Crystal record: PVO4 (I41/a)

This crystal was built from BiVO4 (I41/a) by replacing Bi by Lu, then replacing Lu by P.

Method
The geometry is from PBEsol (VASP, 520 eV cutoff) under symmetry constraints. Single-point runs followed with the hybrid HSE06 (VASP) and PBE+U (GPAW; U = 3.25 eV on V 3d).

Computing times, on virtual CPUs of a shared server
Method | k-points | One run
PBEsol (VASP) | 6×6×6 | not given
PBE+U (GPAW) | 6×6×6 | 4.3 min on 2 CPUs
MS2 (VASP) | 6×6×6 | not given
HSE06 (VASP) | 3×3×3 | not given
One run is the wall time to compute the 12-atom cell from scratch, at fixed geometry with those k-points, plus any analysis of its bands, orbitals and charges, which differs between methods.

An atom moved by 0.9 Å as the cell relaxed, so its bonds may not be those that it was built with. A machine-learned potential finds that this structure, once disturbed, distorts and gains at least 5 meV per atom. The properties listed below are for a state without spin. A further run found that under PBEsol a magnetic state lies lower, so the missing moment comes from the set-up and isn't that functional's prediction. The formation energy's elemental references include orthorhombic P. In PBE+U, the conduction edge lies off the points of symmetry and was only roughly located, which at times puts the electron mass 10% or more off.

Structure
The crystal is tetragonal (I41/a). Its primitive cell in fractional coordinates:
a, b, c = 4.559, 4.559, 5.945 Å; α, β, γ = 67.45°, 67.45°, 90°
O 0.2259 0.8233 0.8386
O 0.0881 0.4759 0.3386
O 0.5733 0.1854 0.3386
O 0.9354 0.3381 0.8386
O 0.8146 0.9119 0.6614
O 0.1767 0.0646 0.1614
O 0.5241 0.4267 0.6614
O 0.6619 0.7741 0.1614
V 0.5 0.5 0
V 0.25 0.75 0.5
P 0 0 0
P 0.75 0.25 0.5

V has 8 O at 2.12 to 2.13 Å; P has 4 O at 1.57 Å.

Stability
At 0 K, PBEsol finds it unstable, with imaginary vibration at the zone centre (down to 95i cm⁻¹).

Properties
Property | Method and value
Band gap (eV) | PBEsol gives 0.00, HSE06 gives 1.97, PBE+U gives 1.89
Formation energy (eV/atom) | PBEsol gives −1.987
Volume per atom (Å³) | PBEsol gives 8.65
Harmonic-mean electron mass (m_e) | PBE+U gives 3.567
Highest TO phonon at Γ (cm⁻¹) | PBEsol gives 904

It has no band gap in PBEsol.

Experiment
A sample of this composition has been made, with a cell that fits Cmcm (Glaum and Gruehn, 1992).